Tetragonal In4AlGa3Sb8 from first principles

In4AlGa3Sb8 was modelled from TlAlSb2 (P-4m2; itself made from InAlSb2 by substitution) by replacing Tl by In, then replacing 75% of the Al by Ga in an ordered pattern.

Method
Structure relaxed by PBEsol in the program VASP. Relaxed separately: the machine-learned potential PET-MAD-S 1.6+D3(BJ).

Computing times, on virtual CPUs of a shared server
Method | k-points | One run
PBEsol (VASP) | 4×4×4 | 4.6 min on 2 CPUs
PET-MAD-S 1.6+D3(BJ) | n/a | under 1 s on 1 CPU
One run is the wall time to compute the 16-atom cell from scratch, at fixed geometry with those k-points, plus any analysis of its bands, orbitals and charges, which differs between methods.

Structure
The crystal is tetragonal, I-4m2 (No. 119), with a = 8.929 Å, c = 12.691 Å. Its sites are Ga 2a (0, 0, 0), 4f (0, 1/2, 0.0002); Al 2b (0, 0, 1/2); Sb 8i (0, 0.250, 0.1165), 8i (0.251, 0, 0.3834); In 8h (0.250, 0.250, 1/4). Al has 4 Sb at 2.69 Å; In has 4 Sb at 2.80 Å; Ga has 4 Sb at 2.67 to 2.68 Å.

Properties
Method | Formation energy (eV/atom) | Volume per atom (Å³) | Bulk modulus (GPa)
PBEsol | −0.081 | 31.62 | n/a
PET-MAD-S 1.6+D3(BJ) | −0.194 | 31.43 | 47

It has no band gap in PBEsol.

Stability
At 0 K, PET-MAD-S 1.6+D3(BJ) finds no imaginary vibration at the zone centre.